Relaxed structures: VO2

In VO2, every V atom was replaced by Si, Ge, Nb or W. Each began in the structure of VO2, and the atoms and the lattice relaxed within its symmetry.

GeO2 (P42/mnm), held on the lattice of VO2, relaxed in PBEsol:
{"group": "P4_2/mnm", "cell": {"a": 4.536, "c": 2.802}, "sites": [["Ge", "2a", 0, 0, 0], ["O", "4f", 0.1919, 0.8081, 0.5]]}

GeO2 (P42/mnm), held on the lattice of VO2, relaxed in r2SCAN:
{"group": "P4_2/mnm", "cell": {"a": 4.54, "c": 2.83}, "sites": [["Ge", "2a", 0, 0, 0], ["O", "4f", 0.1911, 0.8089, 0.5]]}
